LuInSe2 (Amm2)

This crystal was built from LaGaSe2 (Pm) by replacing La by Pr, then replacing Ga by In, then replacing Pr by Lu.

How was it computed?
Structure relaxed by PBEsol in our DFT code. Relaxed separately: the hybrid HSE06 (our DFT code), the machine-learned potential SevenNet-0 and r2SCAN (VASP).

Computing times, on virtual CPUs of a shared AMD EPYC server
Method | k-points | One run
PBEsol (our DFT code) | 10×9×10 | 1.8 min on 1 CPU
r2SCAN (VASP) | 10×9×10 | not given
r2SCAN+SOC (VASP) | 10×9×10 | not given
MVS (VASP) | 10×9×10 | not given
HSE06 (our DFT code) | 10×9×10 | 2.8 min on 16 CPUs
SevenNet-0 | n/a | under 1 s on 1 CPU
One run is the wall time to compute the 4-atom cell from scratch, at fixed geometry with those k-points, plus any analysis of its bands, orbitals and charges, which differs between methods.

Where are the atoms?
Orthorhombic, Amm2 (No. 38), with a = 4.193 Å, b = 3.941 Å, c = 10.962 Å
In 2b (1/2, 0, 0.1730)
Se 2a (0, 0, 0.6813), 2b (1/2, 0, 0.4119)
Lu 2a (0, 0, 0.9725)

What does the calculation predict?
Property | PBEsol | HSE06 | SevenNet-0 | r2SCAN
Band gap (eV) | 0.00 | 0.27 | n/a | 0.00
Formation energy (eV/atom) | −1.092 | −1.216 | −1.027 | −1.254
Volume per atom (Å³) | 22.64 | 23.64 | 24.50 | 23.64
Bulk modulus (GPa) | 63 | n/a | n/a | 53
Shear modulus (GPa) | 37 | n/a | n/a | 31
Debye temperature from elasticity (K) | 247 | n/a | n/a | 230
Highest TO phonon at Γ (cm⁻¹) | 211 | n/a | 133 | 213

It has no band gap in PBEsol.

What is known of its stability?
At 0 K, PBEsol finds no imaginary vibration at the zone centre, though SevenNet-0 finds it unstable against strain.